Relaxed structures: Zn2SeTe

Films of Zn2SeTe with (11-20) faces were cut to different thicknesses. Each has the bulk's composition, and bare surfaces. Indices refer to the conventional cell of the ordered crystal (R3m). On the cubic axes of the simpler crystal in which Se and Te aren't told apart, (11-20) is of the type {110}. The in-plane lattice was held at the bulk's, and all atoms relaxed.

The (11-20) surface of Zn2SeTe (R3m), 4.1 Å film, relaxed in PBEsol (Quantum ESPRESSO):
8
Lattice="7.1697 0.001 0 -2.3937 6.7629 0 0 0 15.0685" pbc="T T F"
Te 1.37 4.103 6.146
Se 6.155 0.717 6.428
Zn 0.97 1.79 7.237
Zn 3.449 5.228 7.206
Zn -0.227 5.172 7.832
Zn 4.645 1.846 7.862
Se 4.958 4.098 8.641
Te 2.566 0.721 8.923

The (11-20) surface of Zn2SeTe (R3m), 6.2 Å film, relaxed in PBEsol (Quantum ESPRESSO):
12
Lattice="7.1697 0.001 0 -2.3937 6.7629 0 0 0 17.137" pbc="T T F"
Te 1.197 4.259 6.224
Se 5.991 0.801 6.445
Zn 0.926 1.805 6.899
Zn 3.454 5.238 7.013
Te 2.56 0.736 8.568
Zn 5.058 1.594 8.568
Se 4.938 4.107 8.568
Zn 0.136 4.869 8.568
Zn 3.454 5.238 10.124
Zn 0.926 1.805 10.238
Se 5.991 0.801 10.692
Te 1.197 4.259 10.913

The (11-20) surface of Zn2SeTe (R3m), 8.3 Å film, relaxed in PBEsol (Quantum ESPRESSO):
16
Lattice="7.1697 0.001 0 -2.3937 6.7629 0 0 0 19.2055" pbc="T T F"
Te 1.219 4.244 6.106
Se 5.984 0.812 6.48
Zn 0.893 1.859 6.996
Zn 3.384 5.26 7.099
Zn 0.037 4.932 8.328
Zn 4.982 1.653 8.516
Se 4.889 4.148 8.615
Te 2.497 0.767 8.671
Te 1.3 4.149 10.534
Se 6.086 0.767 10.591
Zn 3.785 5.034 10.69
Zn 1.234 1.55 10.878
Zn 4.58 1.878 12.107
Zn -0.303 5.24 12.209
Se 4.787 4.194 12.725
Te 2.416 0.863 13.1
